Computed properties of Rb2V2BrCl5 (Amm2)

Rb2V2BrCl5 was modelled from RbVBr3 (P63/mmc) by replacing 83.3% of the Br by Cl in an ordered pattern.

Method
r2SCAN: meta-GGA DFT (our DFT code), gave the structure
PBEsol: plane-wave DFT (our DFT code), relaxed for itself
MACE-MPA-0: machine-learned potential, relaxed for itself

Computing times, on virtual CPUs of a shared AMD EPYC server
Method | k-points | One run
r2SCAN (our DFT code) | 4×4×4 | 2.2 min on 1 CPU
PBEsol (our DFT code) | 4×4×4 | 76 s on 1 CPU
HSE06 (Quantum ESPRESSO) | 2×2×2 | not given
HSE03 (our DFT code) | 3×3×3 | 91 s on 2 CPUs
MACE-MPA-0 | n/a | under 1 s on 1 CPU
PBEsol+DMFT (w2dynamics) | 6×6×6 | not given
One run is the wall time to compute the 10-atom cell from scratch, at fixed geometry with those k-points, plus any analysis of its bands, orbitals and charges, which differs between methods. Semilocal runs correct the energies, forces and stresses of HSE03 (our DFT code) for a coarse k-mesh, and a single run's time leaves them out. DMFT's k-points and times are for primitive cells, which can have fewer atoms, and one run covers its bands and all the iterations of its loop.

The formation energy's elemental references include the Br2 molecule. Bulk Rb2V2BrCl5 was computed with parallel spins. At its relaxed geometry under PBEsol, the lower of two antiparallel starts ends about 170 meV per magnetic atom lower, so the moment, gap and stability given are not the ground state's. A review of the runs doubts the band gap, spin moment per atom, volume per atom and formation energy from r2SCAN (our DFT code) and r2SCAN (our DFT code, second run), as the run may have ended in a false, metastable or unconverged electronic or spin state. A review of the runs doubts the band gap from HSE06 (Quantum ESPRESSO) and PBEsol+DMFT (w2dynamics), as the result may owe much to the strain of another method's geometry.

Structure
The crystal is orthorhombic (Amm2). Its primitive cell in extended XYZ format, in Å:
10
Lattice="7.2358 0.0412 0 -3.5822 6.2046 0 0 0 5.7597" pbc="T T T"
V 3.627 6.231 2.868
V 3.627 6.231 0.012
Cl 3.648 4.255 4.32
Cl -0.047 1.981 1.44
Cl -1.89 5.174 1.44
Cl 5.508 1.032 4.32
Cl 1.89 5.228 1.44
Br 1.849 1.068 4.32
Rb 0.021 4.148 4.32
Rb 3.688 2.129 1.44

Properties
Property | Method and value
Formation energy (eV/atom) | r2SCAN gives −1.856, PBEsol gives −1.521, MACE-MPA-0 gives −1.577
Spin moment per atom (μB) | r2SCAN gives 0.45, PBEsol gives 0.45
Volume per atom (Å³) | r2SCAN gives 25.94, PBEsol gives 24.85, MACE-MPA-0 gives 27.66
Bulk modulus (GPa) | PBEsol gives 21
Shear modulus (GPa) | PBEsol gives 8

It has no band gap in r2SCAN. With 5×5×5 k-points in place of 4×4×4, r2SCAN converged to another spin state. Dynamical mean-field theory (PBEsol+DMFT in w2dynamics; U = 5.8 eV and J = 0.64 eV on V d; a static U of 3 eV on Br p and 4 eV on Cl p) describes the paramagnet at 600 K. Such results depend on U and J, and a gap is typically 0.6 eV off. The paramagnet is an insulator, whose states are 87% V d just below the gap and 86% just above. It has a gap of about 1.9 eV and unscreened d moments of up to 2.9 μB.

Stability
At 0 K, r2SCAN finds no imaginary vibration at the zone centre, though MACE-MPA-0 finds almost no stiffness against one strain.